Orthorhombic VMo2NbC4 from first principles

VMo2NbC4 was derived from VTa2NbC4 (Cmmm; itself made from TaC by substitution) by replacing Ta by Mo.

How was it computed?
We optimised the atoms and lattice with plane-wave r2SCAN in our DFT code, keeping the symmetry. For comparison we relaxed it with the hybrid HSE06 (our DFT code) and PBEsol (our DFT code).

Computing times, on virtual CPUs of a shared AMD EPYC server
Method | k-points | One run
r2SCAN (our DFT code) | 8×8×12 | 42 s on 1 CPU
r2SCAN (VASP) | 8×8×12 | not given
PBEsol (our DFT code) | 8×8×12 | 35 s on 1 CPU
r2SCAN+SOC (our DFT code) | 8×8×12 | 51 s on 2 CPUs
HSE06 (our DFT code) | 7×7×10 | 48 s on 4 CPUs
HSE12s (our DFT code) | 7×7×10 | 52 s on 4 CPUs
One run is the wall time to compute the 8-atom cell from scratch, at fixed geometry with those k-points, plus any analysis of its bands, orbitals and charges, which differs between methods.

A machine-learned potential finds that this structure, once disturbed, distorts and gains at least 8 meV per atom. The formation energy's elemental references include diamond-cubic C. HSE06 tends to make a metal's bands too wide and its moments too large, so a GGA is often nearer to measurement. The density of states is a broadened average over interpolated bands, and can be 20% or more from the value at the Fermi level itself.

What does the calculation predict?
Formation energy (eV/atom): r2SCAN gives −0.262, HSE06 gives −0.212, PBEsol gives −0.249
Volume per atom (Å³): r2SCAN gives 10.22, HSE06 gives 9.99, PBEsol gives 10.02
Bulk modulus (GPa): PBEsol gives 340
Density of states at E_F (states/eV per atom): r2SCAN gives 0.50, HSE06 gives 0.40, PBEsol gives 0.51

It has no band gap in r2SCAN, and the states at the Fermi level are mainly Mo d and V d. It has none in HSE06 or HSE12s either.

What is known of its stability?
At 0 K, PBEsol finds no imaginary vibration at the zone centre, though the machine-learned potential PET-MAD-S 1.6 finds it unstable, with imaginary vibration at the zone centre (down to 136i cm⁻¹).

Where are the atoms?
data_VMo2NbC4
_symmetry_space_group_name_H-M 'Cmmm'
_symmetry_Int_Tables_number 65
_cell_length_a 6.131
_cell_length_b 8.682
_cell_length_c 3.073
_cell_angle_alpha 90
_cell_angle_beta 90
_cell_angle_gamma 90
loop_
_atom_site_label
_atom_site_fract_x
_atom_site_fract_y
_atom_site_fract_z
C1 0 0.2441 0
C2 0.2393 0 0.5
V1 0 0 0
Nb1 0 0.5 0
Mo1 0.25 0.25 0.5